Relaxed structures: TiIrGa5

The amount of Si in TiIrGa5 was varied, by putting it in place of one Ga atom (11-fold site) in cells of 28, 14 and 7 atoms. In each cell the atoms and the lattice relaxed.

TiIrGa5 (P4/mmm), relaxed in BLYP (VASP):
{"group": "P4/mmm", "cell": {"a": 4.324, "c": 6.668}, "sites": [["Ga", "1c", 0.5, 0.5, 0], ["Ga", "4i", 0, 0.5, 0.285], ["Ir", "1b", 0, 0, 0.5], ["Ti", "1a", 0, 0, 0]]}

TiIrGa5 (P4/mmm), relaxed in optPBE-vdW (VASP):
{"group": "P4/mmm", "cell": {"a": 4.232, "c": 6.596}, "sites": [["Ga", "1c", 0.5, 0.5, 0], ["Ga", "4i", 0, 0.5, 0.2843], ["Ir", "1b", 0, 0, 0.5], ["Ti", "1a", 0, 0, 0]]}

TiIrGa5 (P4/mmm), relaxed in HSE06 (our DFT code):
{"group": "P4/mmm", "cell": {"a": 4.161, "c": 6.548}, "sites": [["Ga", "1c", 0.5, 0.5, 0], ["Ga", "4i", 0, 0.5, 0.2858], ["Ir", "1b", 0, 0, 0.5], ["Ti", "1a", 0, 0, 0]]}

Si substituting for Ga (11-fold site) in TiIrGa5 (P4/mmm), 5% Si, relaxed in r2SCAN (our DFT code):
28
Lattice="0 8.4314 0 -8.4258 0 0 4.2129 4.2157 6.3758" pbc="T T T"
Ti 0 0.328 0.045
Ga -6.286 2.108 0
Ga -2.14 2.108 0
Ti 0 3.888 0.045
Ga -6.324 6.324 0.009
Ga -2.101 6.324 0.009
Ga 0 6.324 1.726
Ga -6.285 4.255 1.797
Ga -2.141 4.255 1.797
Ga -4.213 6.324 1.772
Ga -6.285 8.392 1.797
Ga -2.141 8.392 1.797
Ga -4.213 2.108 1.887
Si 0 2.108 1.927
Ir 0 4.142 3.114
Ir 0 8.505 3.114
Ir -4.213 4.213 3.219
Ir -4.213 8.434 3.219
Ga 0 6.324 4.448
Ga -4.213 6.324 4.495
Ga -2.094 4.176 4.565
Ga 2.094 4.176 4.565
Ga -2.094 8.471 4.565
Ga 2.094 8.471 4.565
Ga -4.213 10.539 4.659
Ga 0 10.539 4.657
Ti 0 4.421 6.36
Ti 0 8.226 6.36

Si substituting for Ga (11-fold site) in TiIrGa5 (P4/mmm), 5% Si, relaxed in PBEsol (our DFT code):
28
Lattice="0 8.4303 0 -8.4083 0 0 4.2041 4.2151 6.3287" pbc="T T T"
Ti 0 0.331 0.04
Ga -6.277 2.108 0.001
Ga -2.131 2.108 0.001
Ti 0 3.884 0.04
Ga -6.307 6.323 0.009
Ga -2.102 6.323 0.009
Ga 0 6.323 1.703
Ga -6.273 4.254 1.776
Ga -2.135 4.254 1.776
Ga -4.204 6.323 1.751
Ga -6.273 8.391 1.776
Ga -2.135 8.391 1.776
Ga -4.204 2.108 1.874
Si 0 2.108 1.91
Ir 0 4.144 3.094
Ir 0 8.501 3.094
Ir -4.204 4.212 3.193
Ir -4.204 8.434 3.193
Ga 0 6.323 4.412
Ga -2.09 4.177 4.54
Ga 2.09 4.177 4.54
Ga -4.204 6.323 4.462
Ga -2.09 8.468 4.54
Ga 2.09 8.468 4.54
Ga -4.204 10.538 4.633
Ga 0 10.538 4.634
Ti 0 4.44 6.314
Ti 0 8.205 6.314

Si substituting for Ga (11-fold site) in TiIrGa5 (P4/mmm), 5% Si, relaxed in optPBE-vdW (VASP):
28
Lattice="0 8.6762 0 -8.5698 0 0 4.2849 4.3381 6.3899" pbc="T T T"
Ti 0 0.423 0.046
Ti 0 3.915 0.046
Ga -6.399 6.507 0.009
Ga -2.171 6.507 0.009
Ga 0 6.507 1.677
Ga -6.379 4.386 1.787
Ga -2.191 4.386 1.787
Ga -4.285 6.507 1.766
Ga -6.379 8.629 1.787
Ga -2.191 8.629 1.787
Ga -4.285 2.169 1.937
Si 0 2.169 1.964
Ir 0 4.264 3.099
Ir 0 8.75 3.099
Ir -4.285 4.324 3.252
Ir -4.285 8.691 3.252
Ga 0 6.507 4.403
Ga -4.285 6.507 4.472
Ga -2.118 4.294 4.589
Ga 2.118 4.294 4.589
Ga -2.118 8.72 4.589
Ga 2.118 8.72 4.589
Ga -4.285 10.845 4.714
Ga 0 10.845 4.688
Ti 0 4.652 6.372
Ga -2.105 6.507 6.387
Ga 2.105 6.507 6.387
Ti 0 8.362 6.372

Si substituting for Ga (11-fold site) in TiIrGa5 (P4/mmm), 5% Si, relaxed in HSE06 (our DFT code):
28
Lattice="0 8.3024 0 -8.4095 0 0 4.2048 4.1512 6.4842" pbc="T T T"
Ga -6.264 2.076 0
Ga -2.145 2.076 0
Ga -6.335 6.227 0.01
Ga -2.074 6.227 0.01
Ti 0 0.251 0.052
Ti 0 3.9 0.052
Ga -6.274 4.161 1.847
Ga -2.135 4.161 1.847
Ga -4.205 6.227 1.833
Ga 0 6.227 1.799
Ga -6.274 8.292 1.847
Ga -2.135 8.292 1.847
Ga -4.205 2.076 1.883
Si 0 2.076 1.908
Ir 0 4.073 3.162
Ir 0 8.381 3.162
Ir -4.205 4.153 3.27
Ir -4.205 8.301 3.27
Ga -2.09 4.128 4.622
Ga 2.09 4.128 4.622
Ga -4.205 6.227 4.612
Ga 0 6.227 4.565
Ga -2.09 8.326 4.622
Ga 2.09 8.326 4.622
Ga -4.205 10.378 4.708
Ga 0 10.378 4.693
Ti 0 4.217 6.472
Ti 0 8.237 6.472

Si substituting for Ga (11-fold site) in TiIrGa5 (P4/mmm), 10% Si, relaxed in r2SCAN (our DFT code):
14
Lattice="-4.2767 4.1264 0 -4.2767 -4.1264 0 4.2767 0 6.3749" pbc="T T T"
Ti -4.277 -3.863 0.024
Ti -4.277 -0.264 0.024
Ga -6.365 2.063 0.012
Ga -2.189 2.063 0.012
Ga -4.277 2.063 1.73
Ga -6.415 0 1.802
Ga -2.138 0 1.802
Si -4.277 -2.063 1.902
Ir -4.277 -0.073 3.142
Ir 0 0.073 3.142
Ga 0 -2.063 4.479
Ga -2.138 0 4.551
Ga 2.138 0 4.551
Ga 0 2.063 4.703

Si substituting for Ga (11-fold site) in TiIrGa5 (P4/mmm), 10% Si, relaxed in PBEsol (our DFT code):
14
Lattice="-4.2678 4.1137 0 -4.2678 -4.1137 0 4.2678 0 6.3431" pbc="T T T"
Ti -4.268 -3.866 0.022
Ti -4.268 -0.248 0.022
Ga -6.368 2.057 0.014
Ga -2.168 2.057 0.014
Ga -4.268 2.057 1.716
Ga -6.402 0 1.79
Ga -2.134 0 1.79
Si -4.268 -2.057 1.881
Ir -4.268 -0.071 3.128
Ir 0 0.071 3.128
Ga 0 -2.057 4.463
Ga -2.134 0 4.531
Ga 2.134 0 4.531
Ga 0 2.057 4.686

Si substituting for Ga (11-fold site) in TiIrGa5 (P4/mmm), 10% Si, relaxed in optPBE-vdW (VASP):
14
Lattice="-4.3589 4.1926 0 -4.3589 -4.1926 0 4.3589 0 6.4394" pbc="T T T"
Ti -4.359 -3.901 0.026
Ti -4.359 -0.292 0.026
Ga -6.495 2.096 0.012
Ga -2.223 2.096 0.012
Ga -4.359 2.096 1.733
Ga -6.538 0 1.818
Ga -2.179 0 1.818
Si -4.359 -2.096 1.928
Ir -4.359 -0.077 3.172
Ir 0 0.077 3.172
Ga 0 -2.096 4.517
Ga -2.179 0 4.596
Ga 2.179 0 4.596
Ga 0 2.096 4.77

Si substituting for Ga (11-fold site) in TiIrGa5 (P4/mmm), 10% Si, relaxed in HSE06 (our DFT code):
14
Lattice="-4.2804 4.1225 0 -4.2804 -4.1225 0 4.2804 0 6.3887" pbc="T T T"
Ti -4.28 -3.853 0.029
Ti -4.28 -0.27 0.029
Ga -6.367 2.061 0.013
Ga -2.193 2.061 0.013
Ga -4.28 2.061 1.741
Ga -6.421 0 1.811
Ga -2.14 0 1.811
Si -4.28 -2.061 1.902
Ir -4.28 -0.075 3.145
Ir 0 0.075 3.145
Ga 0 -2.061 4.491
Ga -2.14 0 4.556
Ga 2.14 0 4.556
Ga 0 2.061 4.703

Si substituting for Ga (11-fold site) in TiIrGa5 (P4/mmm), 20% Si, relaxed in r2SCAN (our DFT code):
7
Lattice="4.316 0 0 0 4.0279 0 0 0 6.4059" pbc="T T T"
Ga 2.158 2.014 0.022
Ti 0 0 0.05
Ga 2.158 0 1.824
Si 0 2.014 1.821
Ir 0 0 3.107
Ga 2.158 0 4.555
Ga 0 2.014 4.635

Si substituting for Ga (11-fold site) in TiIrGa5 (P4/mmm), 20% Si, relaxed in PBEsol (our DFT code):
7
Lattice="4.3094 0 0 0 4.0204 0 0 0 6.365" pbc="T T T"
Ti 0 0 0.048
Ga 2.155 2.01 0.023
Ga 2.155 0 1.805
Si 0 2.01 1.8
Ir 0 0 3.091
Ga 2.155 0 4.532
Ga 0 2.01 4.612

Si substituting for Ga (11-fold site) in TiIrGa5 (P4/mmm), 20% Si, relaxed in BLYP (VASP):
7
Lattice="4.5422 0 0 0 4.1252 0 0 0 6.5558" pbc="T T T"
Ga 2.271 2.063 0.012
Ti 0 0 0.077
Ga 2.271 0 1.87
Si 0 2.063 1.86
Ir 0 0 3.157
Ga 2.271 0 4.656
Ga 0 2.063 4.758

Si substituting for Ga (11-fold site) in TiIrGa5 (P4/mmm), 20% Si, relaxed in optPBE-vdW (VASP):
7
Lattice="4.411 0 0 0 4.0774 0 0 0 6.47" pbc="T T T"
Ga 2.206 2.039 0.021
Ti 0 0 0.056
Ga 2.206 0 1.841
Si 0 2.039 1.83
Ir 0 0 3.134
Ga 2.206 0 4.603
Ga 0 2.039 4.69

Si substituting for Ga (11-fold site) in TiIrGa5 (P4/mmm), 20% Si, relaxed in HSE06 (our DFT code):
7
Lattice="4.3241 0 0 0 4.0109 0 0 0 6.432" pbc="T T T"
Ga 2.162 2.005 0.02
Ti 0 0 0.059
Ga 2.162 0 1.847
Si 0 2.005 1.831
Ir 0 0 3.113
Ga 2.162 0 4.56
Ga 0 2.005 4.65
